Relaxed structures: Ta6VC7

The amount of W in Ta6VC7 was varied, by putting it in place of one Ta atom (site 1 of 3) in cells of 42 and 14 atoms. In each cell the atoms and the lattice relaxed.

W substituting for Ta (site 1 of 3) in Ta6VC7 (R-3m), 5.56% W, relaxed in r2SCAN:
42
Lattice="-4.6986 2.713 0.0004 4.6984 2.7126 -0.0009 -1.5636 -0.9027 -17.7695" pbc="T T T"
Ta -1.578 0.897 -16.469
Ta 1.568 0.92 -16.471
Ta 0.014 3.611 -16.471
C 0.003 0.001 -15.197
C -1.564 2.714 -15.197
C 1.567 2.713 -15.2
Ta -3.129 1.804 -13.92
Ta 0.007 1.813 -13.92
Ta 3.13 1.814 -13.92
C -1.563 0.906 -12.602
C -3.131 3.617 -12.601
C 0.001 3.618 -12.602
Ta 0.002 0.001 -11.29
Ta -1.565 2.714 -11.29
Ta 1.569 2.714 -11.287
C -3.131 1.81 -10.047
C 0.003 1.81 -10.048
C 3.134 1.809 -10.048
V -1.564 0.905 -8.881
V 1.567 0.905 -8.876
V 0.001 3.618 -8.876
C -4.696 2.712 -7.718
C -1.565 2.716 -7.719
C 1.564 2.711 -7.719
Ta -3.129 1.808 -6.481
Ta -0.003 1.807 -6.48
Ta 3.134 1.812 -6.482
C 1.567 0.904 -5.164
C 0.001 3.618 -5.164
C -1.566 0.905 -5.15
Ta -0.001 0.001 -3.837
Ta -1.566 2.712 -3.837
Ta 1.567 2.713 -3.84
C -3.141 1.813 -2.571
C 0.01 1.814 -2.573
C -1.567 4.511 -2.572
W -1.564 0.906 -1.372
Ta 1.565 0.905 -1.291
Ta 0 3.616 -1.291
C -0.006 0.002 -0.014
C -1.567 2.707 -0.014
C 1.571 2.716 -0.014

W substituting for Ta (site 1 of 3) in Ta6VC7 (R-3m), 5.56% W, relaxed in PBEsol:
42
Lattice="-4.6727 2.6985 0.0006 4.6722 2.6975 -0.0012 -1.554 -0.8972 -17.6774" pbc="T T T"
Ta -1.562 0.897 -16.392
Ta 1.561 0.907 -16.391
Ta 0.008 3.597 -16.391
C 0.004 0.002 -15.116
C -1.554 2.7 -15.116
C 1.56 2.699 -15.121
Ta -3.11 1.799 -13.838
Ta 0.004 1.801 -13.84
Ta 3.117 1.803 -13.839
C -1.554 0.902 -12.532
C -3.113 3.598 -12.532
C 0.001 3.599 -12.532
Ta 0.002 0.002 -11.231
Ta -1.555 2.699 -11.231
Ta 1.56 2.699 -11.231
C -3.113 1.8 -9.98
C 0.003 1.801 -9.981
C 3.117 1.8 -9.981
V -1.554 0.902 -8.835
V 1.557 0.902 -8.832
V 0.002 3.595 -8.832
C -4.67 2.698 -7.693
C -1.557 2.701 -7.694
C 1.556 2.697 -7.694
Ta -3.112 1.798 -6.446
Ta -0.002 1.797 -6.444
Ta 3.116 1.802 -6.448
C -1.557 0.9 -5.13
C 1.558 0.9 -5.142
C 0 3.598 -5.142
Ta -0.002 0 -3.829
Ta -1.559 2.696 -3.829
Ta 1.561 2.7 -3.831
C -3.117 1.8 -2.558
C 0.003 1.8 -2.559
C -1.558 4.495 -2.559
W -1.558 0.9 -1.33
Ta -3.114 3.597 -1.29
Ta 0 3.599 -1.29
C -0.007 0.003 -0.015
C -1.558 2.691 -0.015
C 1.564 2.702 -0.015

W substituting for Ta (site 1 of 3) in Ta6VC7 (R-3m), 5.56% W, relaxed in HSE06:
42
Lattice="-4.6826 2.7033 0.0004 4.6828 2.7036 -0.0007 -1.5589 -0.9 -17.6931" pbc="T T T"
Ta -1.577 0.891 -16.393
Ta 1.562 0.918 -16.394
Ta 0.015 3.597 -16.394
C 0.002 0.002 -15.129
C -1.558 2.705 -15.129
C 1.561 2.704 -15.129
Ta -3.118 1.796 -13.858
Ta 0.008 1.807 -13.858
Ta 3.118 1.808 -13.859
C -1.558 0.903 -12.539
C -3.121 3.604 -12.538
C 0.001 3.605 -12.538
Ta 0 0.001 -11.23
Ta -1.56 2.703 -11.23
Ta 1.564 2.705 -11.224
C -3.121 1.803 -9.99
C 0.003 1.804 -9.99
C -1.559 4.506 -9.99
V -1.557 0.903 -8.839
V 1.56 0.901 -8.838
V 0 3.604 -8.838
C -4.679 2.703 -7.7
C -1.56 2.706 -7.7
C 1.558 2.702 -7.7
Ta -3.118 1.802 -6.468
Ta -0.002 1.801 -6.465
Ta 3.124 1.806 -6.469
C 1.562 0.902 -5.152
C 0.001 3.605 -5.152
C -1.56 0.902 -5.133
Ta -4.68 2.701 -3.819
Ta -1.562 2.707 -3.82
Ta 1.558 2.702 -3.823
C -3.134 1.809 -2.564
C 0.015 1.811 -2.566
C -1.561 4.492 -2.565
W -1.556 0.904 -1.391
Ta -3.121 3.604 -1.282
Ta 0 3.605 -1.282
C -0.007 0.003 -0.015
C -1.562 2.696 -0.015
C 1.568 2.707 -0.016

W substituting for Ta (site 1 of 3) in Ta6VC7 (R-3m), 16.7% W, relaxed in r2SCAN:
14
Lattice="1.5616 2.7048 0 -1.5616 2.7048 0 0 -1.8032 17.7519" pbc="T T T"
Ta 0 1.803 1.272
C 0 3.606 2.542
Ta 0 0 3.836
C 0 1.803 5.151
Ta 0 3.606 6.462
C 0 0 7.718
V 0 1.803 8.884
C 0 3.606 10.049
Ta 0 0 11.3
C 0 1.803 12.624
Ta 0 3.606 13.932
C 0 0 15.214
W 0 1.803 16.445
C 0 3.606 17.71

W substituting for Ta (site 1 of 3) in Ta6VC7 (R-3m), 16.7% W, relaxed in PBEsol:
14
Lattice="1.5532 2.6903 0 -1.5532 2.6903 0 0 -1.7935 17.6605" pbc="T T T"
Ta 0 1.794 1.261
C 0 3.587 2.533
Ta 0 0 3.822
C 0 1.794 5.129
Ta 0 3.587 6.431
C 0 0 7.692
V 0 1.794 8.835
C 0 3.587 9.983
Ta 0 0 11.244
C 0 1.794 12.553
Ta 0 3.587 13.85
C 0 0 15.137
W 0 1.794 16.367
C 0 3.587 17.616

W substituting for Ta (site 1 of 3) in Ta6VC7 (R-3m), 16.7% W, relaxed in HSE06:
14
Lattice="1.5555 2.6942 0 -1.5555 2.6942 0 0 -1.7961 17.675" pbc="T T T"
Ta 0 1.796 1.258
C 0 3.592 2.532
Ta 0 0 3.822
C 0 1.796 5.134
Ta 0 3.592 6.44
C 0 0 7.7
V 0 1.796 8.845
C 0 3.592 9.991
Ta 0 0 11.249
C 0 1.796 12.565
Ta 0 3.592 13.873
C 0 0 15.146
W 0 1.796 16.375
C 0 3.592 17.632
